Relaxed structures: Ru3IrO8

In Ru3IrO8, one O atom in 16 (next to 3 Ru) was replaced by F or Cl. All runs used one cell of 24 atoms, in which the atoms and the lattice relaxed.

Ru3IrO8 (R-3), relaxed in PBE:
{"group": "R-3", "cell": {"a": 6.906, "c": 8.465}, "sites": [["Ir", "3b", 0, 0, 0.5], ["O", "6c", 0, 0, 0.1494], ["O", "18f", 0.033, 0.2675, 0.6166], ["Ru", "9d", 0, 0.5, 0.5]]}

F substituting for O (next to 3 Ru) in Ru3IrO8 (R-3), 1 in 16, relaxed in PBE:
{"group": "R3", "cell": {"a": 6.955, "c": 16.864}, "sites": [["F", "3a", 0, 0, 0.426], ["Ir", "3a", 0, 0, 0.2519], ["Ir", "3a", 0, 0, 0.7494], ["O", "3a", 0, 0, 0.0737], ["O", "3a", 0, 0, 0.5746], ["O", "3a", 0, 0, 0.925], ["O", "9b", 0.032, 0.2645, 0.1923], ["O", "9b", 0.0362, 0.2682, 0.6914], ["O", "9b", 0.0984, 0.7014, 0.9758], ["O", "9b", 0.0987, 0.7011, 0.4741], ["Ru", "9b", 0.0001, 0.5002, 0.2495], ["Ru", "9b", 0.0149, 0.5056, 0.75]]}

Cl substituting for O (next to 3 Ru) in Ru3IrO8 (R-3), 1 in 16, relaxed in PBE:
{"group": "R3", "cell": {"a": 7.066, "c": 16.862}, "sites": [["Cl", "3a", 0, 0, 0.4306], ["Ir", "3a", 0, 0, 0.2506], ["Ir", "3a", 0, 0, 0.7498], ["O", "3a", 0, 0, 0.0716], ["O", "3a", 0, 0, 0.5777], ["O", "3a", 0, 0, 0.9247], ["O", "9b", 0.0322, 0.2629, 0.1923], ["O", "9b", 0.0381, 0.2691, 0.6914], ["O", "9b", 0.0966, 0.7034, 0.9737], ["O", "9b", 0.1, 0.6952, 0.4751], ["Ru", "9b", 0.0214, 0.5095, 0.7493], ["Ru", "9b", 0.1678, 0.832, 0.5832]]}
